Computed properties of RbBaBi (P4/nmm)

RbBaBi was modelled from RbBaSb (P4/nmm) by replacing Sb by Bi.

The geometry is from r2SCAN (VASP, 520 eV cutoff) under symmetry constraints. Single-point runs followed with the hybrid HSE06 (VASP).

Computing times, on virtual CPUs of a shared Intel Xeon server
Method | k-points | One run
r2SCAN (VASP) | 4×4×3 | not given
SCAN (GPAW) | 4×4×3 | 4.4 min on 2 CPUs
MGGAC (VASP) | 4×4×3 | not given
HSE06 (VASP) | 3×3×2 | not given
DD-r2SCANH (VASP) | 3×3×2 | not given
One run is the wall time to compute the 6-atom cell from scratch, at fixed geometry with those k-points, plus any analysis of its bands, orbitals and charges, which differs between methods. One run of DD-r2SCANH (VASP) leaves out the run for its permittivity.

Spin-orbit coupling is left out of the properties listed below, though the crystal holds Bi. For the thermal conductivity, force constants were fitted to randomly displaced supercells, with k-meshes of their own, for the phonons' Boltzmann equation with three-phonon, four-phonon and isotope scattering. The crystal is perfect, ordered and at its 0 K volume, and conduction and scattering by electrons are left out. With r2SCAN or PBEsol, half of about 90 measured crystals came within a fifth and nine in ten within a factor of 2, not counting the softest and most anharmonic, for which no value is given. Heat that tunnels between modes is added, by Wigner's formula. Where no program gave Born charges under r2SCAN, PBEsol's were used, which in eleven tests changed a value by up to 4%. A learned potential lacks long-range dipole forces, and is typically 10 to 25% from DFT.

{"space_group": "P4/nmm (No. 129, origin choice 1)", "abc_angstrom": [6.098, 6.098, 8.672], "angles": [90, 90, 90], "sites": [["Rb", "2a", 0, 0, 0], ["Bi", "2c", 0.5, 0, 0.2828], ["Ba", "2b", 0, 0, 0.5]]}

Band gap (eV): r2SCAN gives 0.90, HSE06 gives 1.03
Formation energy (eV/atom): r2SCAN gives −0.876
Volume per atom (Å³): r2SCAN gives 53.74
Mean lattice thermal conductivity at 300 K (W/(m K)): r2SCAN gives 1.12

In r2SCAN the gap is indirect; the valence edge is mainly Bi p; the conduction edge is mainly Bi s and Rb s. The hybrid DD-r2SCANH in the program VASP disagrees on the band gap, giving 1.47 eV. MGGAC in the program VASP disagrees on the band gap, giving 1.47 eV.

At 0 K, r2SCAN finds no imaginary vibration at the zone centre.